Orthorhombic Y4GePTe2 from first principles

This crystal was modelled from La4GePTe2 (P2/m) by rearranging the Ge and Te atoms into a pattern of space group Cmmm, then replacing La by Y.

How was it computed?
We optimised the atoms and lattice with plane-wave r2SCAN in our DFT code, keeping the symmetry. For comparison we relaxed it with the hybrid HSE06 (our DFT code), PBEsol (our DFT code) and the machine-learned potential PET-MAD-S 1.6.

Computing times, on virtual CPUs of a shared AMD EPYC server
Method | k-points | One run
r2SCAN (our DFT code) | 5×5×8 | 89 s on 1 CPU
r2SCAN (GPAW) | 5×5×8 | not given
r2SCAN (VASP) | 5×5×8 | not given
PBEsol (our DFT code) | 5×5×8 | 46 s on 1 CPU
r2SCAN+SOC (our DFT code) | 5×5×8 | 2.3 min on 2 CPUs
MS-B86bl (VASP) | 5×5×8 | not given
HSE06 (our DFT code) | 5×5×8 | 38 s on 8 CPUs
PET-MAD-S 1.6 | n/a | under 1 s on 1 CPU
One run is the wall time to compute the 8-atom cell from scratch, at fixed geometry with those k-points, plus any analysis of its bands, orbitals and charges, which differs between methods.

The formation energy's elemental references include orthorhombic P. HSE06 tends to make a metal's bands too wide and its moments too large, so a GGA is often nearer to measurement. The density of states is a broadened average over interpolated bands, and can be 20% or more from the value at the Fermi level itself.

Where are the atoms?
data_Y4GePTe2
_symmetry_space_group_name_H-M 'Cmmm'
_symmetry_Int_Tables_number 65
_cell_length_a 8.476
_cell_length_b 11.926
_cell_length_c 4.237
_cell_angle_alpha 90
_cell_angle_beta 90
_cell_angle_gamma 90
loop_
_atom_site_label
_atom_site_fract_x
_atom_site_fract_y
_atom_site_fract_z
P1 0 0.5 0.5
Te1 0.25 0.25 0
Ge1 0 0 0.5
Y1 0.2519 0 0
Y2 0 0.2499 0.5

What does the calculation predict?
Method | Formation energy (eV/atom) | Volume per atom (Å³) | Bulk modulus (GPa) | Density of states within 0.4 eV of E_F (states/eV per atom)
r2SCAN | −1.502 | 26.77 | n/a | 0.25
HSE06 | −1.485 | 26.51 | n/a | 0.21
PBEsol | −1.332 | 25.68 | n/a | 0.29
PET-MAD-S 1.6 | −1.480 | 26.78 | 66 | n/a

It has no band gap in r2SCAN, and the states at the Fermi level are mainly Y d. It has none in HSE06 either.

What is known of its stability?
At 0 K, PET-MAD-S 1.6 finds no imaginary vibration in a supercell of 16 atoms.